Crystal record: PdNi4Cu4In3 (P3m1)

The starting structure is that of Ni2In (P6_3/mmc), with 1/4 of the In replaced by Pd and 1/2 of the Ni replaced by Cu in one ordered arrangement.

Method
We optimised the atoms and lattice with plane-wave r2SCAN in our DFT code, keeping the symmetry. For comparison we relaxed it with the hybrid HSE06 (our DFT code) and the machine-learned potential PET-OMat-S.

Computing times, on virtual CPUs of a shared AMD EPYC server
Method | k-points | One run
r2SCAN (our DFT code) | 9×9×3 | 2 min on 1 CPU
r2SCAN (VASP) | 9×9×3 | not given
r2SCAN-L (VASP) | 9×9×3 | not given
r2SCAN+rVV10 (our DFT code) | 9×9×3 | 75 s on 1 CPU
HSE06 (our DFT code) | 9×9×3 | 2 min on 8 CPUs
PET-OMat-S | n/a | under 1 s on 1 CPU
One run is the wall time to compute the 12-atom cell from scratch, at fixed geometry with those k-points, plus any analysis of its bands, orbitals and charges, which differs between methods.

A machine-learned potential finds that this structure, once disturbed, distorts and gains at least 22 meV per atom. The properties listed below are for a state with no moment on Ni. HSE06 tends to make a metal's bands too wide and its moments too large, so a GGA is often nearer to measurement. The density of states is a broadened average over interpolated bands, and can be 20% or more from the value at the Fermi level itself.

Structure
The crystal is trigonal (P3m1). Its primitive cell in extended XYZ format, in Å:
12
Lattice="4.2239 0 0 -2.1119 3.658 0 0 0 10.5295" pbc="T T T"
Ni 0 0 3.438
Ni 2.112 1.219 1.774
Ni 0 2.439 5.198
Ni 0 0 8.733
Cu 0 2.439 2.569
Cu 0 2.439 0.091
Cu 0 2.439 7.915
Cu 2.112 1.219 7.142
Pd 0 0 0.896
In 2.112 1.219 4.258
In 0 0 6.185
In 2.112 1.219 9.712

Properties
Method | Formation energy (eV/atom) | Volume per atom (Å³) | Density of states within 0.4 eV of E_F (states/eV per atom)
r2SCAN | −0.021 | 13.56 | 0.51
HSE06 | −0.071 | 13.76 | 0.34
PET-OMat-S | −0.023 | 13.98 | n/a

It has no band gap in r2SCAN. It has none in HSE06 either.

Stability
At 0 K, PBEsol in our DFT code finds almost no stiffness against one strain.